Computed properties of V2TaNbC4 (P2/m)

This crystal was modelled from Ti2TaNbC4 (P2/m; itself made from TaC by substitution) by replacing Ti by V.

Method
GPAW relaxed the cell in PBEsol, with GPAW's PBE PAW data sets, plane waves to 550 eV, Gaussian smearing of 0.1 eV. A copy was also relaxed with the machine-learned potential PET-OMat-S.

Computing times, on virtual CPUs of a shared server
Method | k-points | One run
PBEsol (GPAW) | 7×11×7 | 2.5 min on 6 CPUs
r2SCAN+rVV10 (VASP) | 7×11×7 | not given
PET-OMat-S | n/a | under 1 s on 1 CPU
One run is the wall time to compute the 8-atom cell from scratch, at fixed geometry with those k-points, plus any analysis of its bands, orbitals and charges, which differs between methods.

The density of states is a broadened average over interpolated bands, and can be 20% or more from the value at the Fermi level itself. The formation energy's elemental references include diamond-cubic C.

Structure
The crystal is monoclinic (P2/m). Its primitive cell in extended XYZ format, in Å:
8
Lattice="5.2327 0 -0.0196 0 3.0523 0 -1.7627 0 4.9864" pbc="T T T"
C -0.077 0 3.716
C 0.804 1.526 1.215
C 2.666 1.526 3.751
C 3.547 0 1.251
V 0 0 0
V -0.881 1.526 2.493
Nb 1.735 0 2.483
Ta 2.616 1.526 -0.01

Properties
Formation energy (eV/atom): PBEsol gives −0.541, PET-OMat-S gives −0.487
Volume per atom (Å³): PBEsol gives 9.94, PET-OMat-S gives 10.22
Bulk modulus (GPa): PET-OMat-S gives 281
Density of states at E_F (states/eV per atom): PBEsol gives 0.41

It has no band gap in PBEsol, and the states at the Fermi level are mainly V d.

Stability
At 0 K, PET-OMat-S finds no imaginary vibration in a supercell of 64 atoms.